Relaxed structures: La2Co3CuAs4

The amount of Al in La2Co3CuAs4 was varied, by putting it in place of one As atom (site 2 of 3) in cells of 50, 20 and 10 atoms. In each cell the atoms and the lattice relaxed.

La2Co3CuAs4 (P-4m2), spin-polarized, relaxed in PBEsol:
{"group": "P-4m2", "cell": {"a": 4.17, "c": 9.457}, "sites": [["As", "1c", 0.5, 0.5, 0.5], ["As", "1d", 0, 0, 0.5], ["As", "2g", 0, 0.5, 0.8629], ["Co", "1a", 0, 0, 0], ["Co", "2g", 0, 0.5, 0.6125], ["Cu", "1b", 0.5, 0.5, 0], ["La", "2g", 0, 0.5, 0.2529]]}

La2Co3CuAs4 (P-4m2), spin-polarized, relaxed in HSE06:
{"group": "P-4m2", "cell": {"a": 4.248, "c": 9.585}, "sites": [["As", "1c", 0.5, 0.5, 0.5], ["As", "1d", 0, 0, 0.5], ["As", "2g", 0, 0.5, 0.8528], ["Co", "1a", 0, 0, 0], ["Co", "2g", 0, 0.5, 0.6028], ["Cu", "1b", 0.5, 0.5, 0], ["La", "2g", 0, 0.5, 0.2603]]}

Al substituting for As (site 2 of 3) in La2Co3CuAs4 (P-4m2), 5% Al, spin-polarized, relaxed in r2SCAN:
{"group": "P-4", "cell": {"a": 9.429, "c": 9.659}, "sites": [["Al", "1b", 0, 0, 0.5], ["As", "1d", 0.5, 0.5, 0.5], ["As", "2g", 0, 0.5, 0.8556], ["As", "4h", 0.0955, 0.2893, 0.4999], ["As", "4h", 0.1003, 0.7996, 0.1403], ["As", "4h", 0.1996, 0.5975, 0.4991], ["As", "4h", 0.3, 0.4005, 0.1437], ["Co", "1a", 0, 0, 0], ["Co", "2g", 0, 0.5, 0.606], ["Co", "4h", 0.1028, 0.7958, 0.3837], ["Co", "4h", 0.2006, 0.5983, 0.9995], ["Co", "4h", 0.2985, 0.3965, 0.3932], ["Cu", "1c", 0.5, 0.5, 0], ["Cu", "4h", 0.1008, 0.3021, 0.9999], ["La", "2g", 0, 0.5, 0.2573], ["La", "4h", 0.1008, 0.7988, 0.7471], ["La", "4h", 0.2996, 0.4003, 0.7419]]}

Al substituting for As (site 2 of 3) in La2Co3CuAs4 (P-4m2), 5% Al, spin-polarized, relaxed in PBEsol:
{"group": "P-4", "cell": {"a": 9.299, "c": 9.506}, "sites": [["Al", "1b", 0, 0, 0.5], ["As", "1d", 0.5, 0.5, 0.5], ["As", "2g", 0, 0.5, 0.861], ["As", "4h", 0.0961, 0.2906, 0.5], ["As", "4h", 0.1002, 0.7993, 0.1347], ["As", "4h", 0.1996, 0.598, 0.4996], ["As", "4h", 0.3003, 0.4008, 0.1387], ["Co", "1a", 0, 0, 0], ["Co", "2g", 0, 0.5, 0.6105], ["Co", "4h", 0.1028, 0.7958, 0.3799], ["Co", "4h", 0.2012, 0.5992, 0.999], ["Co", "4h", 0.2984, 0.397, 0.3888], ["Cu", "1c", 0.5, 0.5, 0], ["Cu", "4h", 0.1013, 0.3026, 0.9998], ["La", "2g", 0, 0.5, 0.2538], ["La", "4h", 0.1009, 0.7986, 0.7508], ["La", "4h", 0.2996, 0.4001, 0.7453]]}

Al substituting for As (site 2 of 3) in La2Co3CuAs4 (P-4m2), 12.5% Al, spin-polarized, relaxed in r2SCAN:
{"group": "I-42m", "cell": {"a": 5.928, "c": 19.52}, "sites": [["Al", "2a", 0, 0, 0], ["As", "2b", 0, 0, 0.5], ["As", "4c", 0, 0.5, 0], ["As", "8i", 0.2484, 0.2484, 0.1789], ["Co", "4e", 0, 0, 0.2502], ["Co", "8i", 0.2457, 0.2457, 0.5574], ["Cu", "4d", 0, 0.5, 0.25], ["La", "8i", 0.2487, 0.2487, 0.3776]]}

Al substituting for As (site 2 of 3) in La2Co3CuAs4 (P-4m2), 12.5% Al, spin-polarized, relaxed in PBEsol:
{"group": "I-42m", "cell": {"a": 5.859, "c": 19.158}, "sites": [["Al", "2a", 0, 0, 0], ["As", "2b", 0, 0, 0.5], ["As", "4c", 0, 0.5, 0], ["As", "8i", 0.2477, 0.2477, 0.1816], ["Co", "4e", 0, 0, 0.2508], ["Co", "8i", 0.2454, 0.2454, 0.5591], ["Cu", "4d", 0, 0.5, 0.25], ["La", "8i", 0.2482, 0.2482, 0.3757]]}

Al substituting for As (site 2 of 3) in La2Co3CuAs4 (P-4m2), 25% Al, spin-polarized, relaxed in r2SCAN:
10
Lattice="4.1447 0 0 0 4.1447 0 0 0 9.9619" pbc="T T T"
Co 0 0 0
Cu 2.072 2.072 0
As 2.072 0 1.401
La 0 2.072 2.516
Co 2.072 0 3.769
Al 0 0 4.981
As 2.072 2.072 4.981
Co 0 2.072 6.193
La 2.072 0 7.446
As 0 2.072 8.561

Al substituting for As (site 2 of 3) in La2Co3CuAs4 (P-4m2), 25% Al, spin-polarized, relaxed in PBEsol:
10
Lattice="4.1107 0 0 0 4.1107 0 0 0 9.7302" pbc="T T T"
Co 0 0 0
Cu 2.055 2.055 0
As 2.055 0 1.318
La 0 2.055 2.42
Co 2.055 0 3.657
Al 0 0 4.865
As 2.055 2.055 4.865
Co 0 2.055 6.073
La 2.055 0 7.31
As 0 2.055 8.412

Al substituting for As (site 2 of 3) in La2Co3CuAs4 (P-4m2), 25% Al, spin-polarized, relaxed in HSE06 (doubtful):
10
Lattice="4.155 0 0 0 4.155 0 0 0 10.6063" pbc="T T T"
Co 0 0 0
Cu 2.078 2.078 0
As 2.078 0 1.406
La 0 2.078 2.595
Co 2.078 0 3.895
Al 0 0 5.303
As 2.078 2.078 5.303
Co 0 2.078 6.711
La 2.078 0 8.011
As 0 2.078 9.2
